Relaxed structures: CaZrO3

In CaZrO3, one O atom in 24 (4-fold site) was replaced by P, S or As. All runs used one cell of 40 atoms, in which the atoms and the lattice relaxed.

P substituting for O (4-fold site) in CaZrO3 (Pnma), 1 in 24, spin-polarized, relaxed in PBEsol (VASP):
40
Lattice="-5.7316 0 -5.6087 5.6995 0 -5.5758 -0.0161 -8.2793 -5.5923" pbc="T T T"
O -1.209 -7.788 -15.148
Ca -0.069 -6.209 -13.976
O -0.293 -6.209 -11.705
Zr -0.021 -4.137 -11.142
Ca -2.669 -6.209 -10.969
Ca 3.19 -6.209 -10.736
O 0.166 -2.106 -10.587
O -3.959 -8.119 -10.222
O -3.959 -4.3 -10.222
O 1.627 -7.742 -9.997
O 1.627 -4.677 -9.997
O -1.213 -7.848 -9.501
O -1.213 -4.571 -9.501
O 4.523 -4.631 -9.539
O 3.112 -2.234 -9.073
O -2.603 -1.906 -9.09
Ca 0.166 -6.209 -8.473
Zr -2.919 -3.834 -8.469
Zr 2.796 -0.306 -8.453
Zr 2.802 -8.254 -8.341
Zr 2.802 -4.165 -8.341
Ca -0.309 -2.035 -8.286
O 2.698 -6.209 -7.803
P -3.062 -6.209 -7.741
O 1.135 -3.627 -7.296
O -4.543 -3.534 -7.243
O 1.172 -0.606 -7.226
O -1.634 -3.425 -6.815
O 4.082 -0.715 -6.799
O -1.678 -0.426 -6.76
O 4.038 -3.713 -6.743
O -0.139 -6.209 -6.116
Ca 2.547 -2.141 -5.701
Ca -3.168 -1.999 -5.718
Zr -0.044 -4.083 -5.628
Zr 5.672 -0.057 -5.612
Zr -0.005 -0.003 -5.549
O 0.182 -2.034 -4.995
Ca -0.293 -2.105 -2.694
O 1.151 -0.513 -1.704

S substituting for O (4-fold site) in CaZrO3 (Pnma), 1 in 24, relaxed in PBEsol (VASP):
40
Lattice="-5.724 0 -5.5935 5.7222 0 -5.5917 -0.0009 -8.2189 -5.5926" pbc="T T T"
O -1.17 -7.727 -15.121
Ca 0.093 -6.164 -14.015
O -0.284 -6.164 -11.724
Zr 0.018 -4.101 -11.173
Ca -2.612 -6.164 -11.005
Ca 3.212 -6.164 -10.767
O 0.226 -2.061 -10.591
O -3.966 -7.919 -10.147
O -3.966 -4.409 -10.147
O 1.678 -7.719 -10.032
O 1.678 -4.609 -10.032
O -1.154 -7.863 -9.517
O 4.554 -4.601 -9.527
O -1.154 -4.465 -9.517
O 3.117 -2.185 -9.071
O -2.606 -1.924 -9.072
Ca 0.11 -6.164 -8.453
Zr -2.891 -3.841 -8.468
Zr 2.832 -0.269 -8.467
Zr 2.828 -8.188 -8.349
Zr 2.828 -4.141 -8.349
Ca -0.284 -2.059 -8.305
O 2.674 -6.164 -7.802
S -3.016 -6.164 -7.701
O 1.159 -3.625 -7.276
O -4.535 -3.496 -7.255
O 1.188 -0.613 -7.254
O -1.638 -3.461 -6.793
O 4.085 -0.648 -6.793
O 4.046 -3.653 -6.747
O -1.677 -0.456 -6.748
O -0.173 -6.164 -6.118
Ca 2.565 -2.1 -5.718
Ca -3.158 -2.01 -5.719
Zr -0.031 -4.07 -5.61
Zr 0.019 -0.009 -5.58
Zr 5.692 -0.039 -5.609
O 0.227 -2.049 -4.998
Ca -0.283 -2.051 -2.712
O 1.16 -0.484 -1.684

As substituting for O (4-fold site) in CaZrO3 (Pnma), 1 in 24, spin-polarized, relaxed in PBEsol (VASP):
40
Lattice="-5.7223 0 -5.621 5.6917 0 -5.5895 -0.0153 -8.3368 -5.6052" pbc="T T T"
O -1.21 -7.851 -15.214
Ca -0.326 -6.253 -13.888
O -0.312 -6.253 -11.637
Zr -0.012 -4.142 -11.152
Ca -2.681 -6.253 -10.982
Ca 3.198 -6.253 -10.758
O 0.155 -2.118 -10.604
O -3.913 -8.241 -10.282
O 1.625 -7.777 -10.015
O 1.625 -4.729 -10.015
O 4.512 -4.654 -9.593
O -1.207 -7.936 -9.507
O -1.207 -4.569 -9.507
O 3.106 -2.264 -9.101
O -2.601 -1.905 -9.117
Ca 0.141 -6.253 -8.525
Zr -2.916 -3.827 -8.486
Zr 2.791 -0.342 -8.47
Zr 2.79 -8.323 -8.381
Zr 2.79 -4.182 -8.381
Ca -0.3 -2.054 -8.297
O 2.812 -6.253 -7.852
As -3.218 -6.253 -7.763
O 1.142 -3.666 -7.323
O -4.504 -3.485 -7.222
O 1.203 -0.683 -7.206
O 4.074 -3.762 -6.799
O -1.612 -3.442 -6.843
O 4.095 -0.726 -6.828
O -1.633 -0.406 -6.815
O -0.111 -6.253 -6.145
Ca 2.566 -2.173 -5.726
Ca -3.141 -1.996 -5.742
Zr -0.025 -4.118 -5.639
Zr 5.682 -0.051 -5.623
Zr 0.004 -0.027 -5.547
O 0.17 -2.05 -4.998
O 1.809 -4.265 -4.661
Ca -0.285 -2.115 -2.692
O 1.158 -0.502 -1.718
